Relaxed structures: LuCu2In

The amount of Ag in LuCu2In was varied, by putting it in place of one Cu atom in cells of 32, 16 and 8 atoms. In each cell the atoms and the lattice relaxed.

LuCu2In (Fm-3m), relaxed in LAK (VASP):
{"group": "Fm-3m", "cell": {"a": 6.615}, "sites": [["Cu", "8c", 0.25, 0.25, 0.25], ["In", "4a", 0, 0, 0], ["Lu", "4b", 0, 0, 0.5]]}

Ag substituting for Cu in LuCu2In (Fm-3m), 6.25% Ag, relaxed in PBE (VASP):
{"group": "F-43m", "cell": {"a": 13.196}, "sites": [["Ag", "4d", 0.25, 0.25, 0.75], ["Cu", "4a", 0, 0, 0], ["Cu", "4b", 0, 0, 0.5], ["Cu", "4c", 0.25, 0.25, 0.25], ["Cu", "24f", 0, 0, 0.2509], ["Cu", "24g", 0.0014, 0.25, 0.75], ["In", "16e", 0.1227, 0.1227, 0.6227], ["In", "16e", 0.1255, 0.1255, 0.1255], ["Lu", "16e", 0.1223, 0.1223, 0.8777], ["Lu", "16e", 0.1255, 0.1255, 0.3745]]}

Ag substituting for Cu in LuCu2In (Fm-3m), 12.5% Ag, relaxed in PBE (VASP):
{"group": "P-43m", "cell": {"a": 6.627}, "sites": [["Ag", "1b", 0.5, 0.5, 0.5], ["Cu", "1a", 0, 0, 0], ["Cu", "3c", 0, 0.5, 0.5], ["Cu", "3d", 0, 0, 0.5], ["In", "4e", 0.2464, 0.2464, 0.2464], ["Lu", "4e", 0.2456, 0.2456, 0.7544]]}

Ag substituting for Cu in LuCu2In (Fm-3m), 25% Ag, relaxed in PBE (VASP):
8
Lattice="0 3.3176 -3.3176 0 3.3176 3.3176 6.7504 0 0" pbc="T T T"
Cu 1.688 1.659 -1.659
Cu 5.063 1.659 -1.659
In 0.054 0 0
Lu 3.31 0 0
Lu 0.065 3.318 0
In 3.321 3.318 0
Cu 1.688 1.659 1.659
Ag 5.063 1.659 1.659

Ag substituting for Cu in LuCu2In (Fm-3m), 25% Ag, relaxed in LAK (VASP):
8
Lattice="0 3.3378 -3.3378 0 3.3378 3.3378 6.8357 0 0" pbc="T T T"
Cu 1.709 1.669 -1.669
Cu 5.127 1.669 -1.669
In 0.063 0 0
Lu 3.347 0 0
Lu 0.071 3.338 0
In 3.355 3.338 0
Cu 1.709 1.669 1.669
Ag 5.127 1.669 1.669
